Relaxed structures: Pd2GeSi

In Pd2GeSi, every Pd atom was replaced by Co, Ni or Pt. Each began in the structure of Pd2GeSi, and the atoms and the lattice relaxed within its symmetry.

Ni2GeSi (P21/m), relaxed in PBEsol (VASP):
{"group": "P2_1/m", "cell": {"a": 5.219, "b": 3.385, "c": 5.65, "beta": 90.09}, "sites": [["Ge", "2e", 0.1866, 0.75, 0.5915], ["Ni", "2e", 0.013, 0.75, 0.1788], ["Ni", "2e", 0.4973, 0.25, 0.6988], ["Si", "2e", 0.317, 0.25, 0.0819]]}

Co2GeSi (P21/m), held on the lattice of Pd2GeSi, relaxed in PBEsol (VASP):
{"group": "P2_1/m", "cell": {"a": 5.627, "b": 3.496, "c": 6.182, "beta": 90.04}, "sites": [["Co", "2e", 0.0021, 0.75, 0.1965], ["Co", "2e", 0.4905, 0.75, 0.2722], ["Ge", "2e", 0.2081, 0.75, 0.5819], ["Si", "2e", 0.2985, 0.25, 0.0747]]}
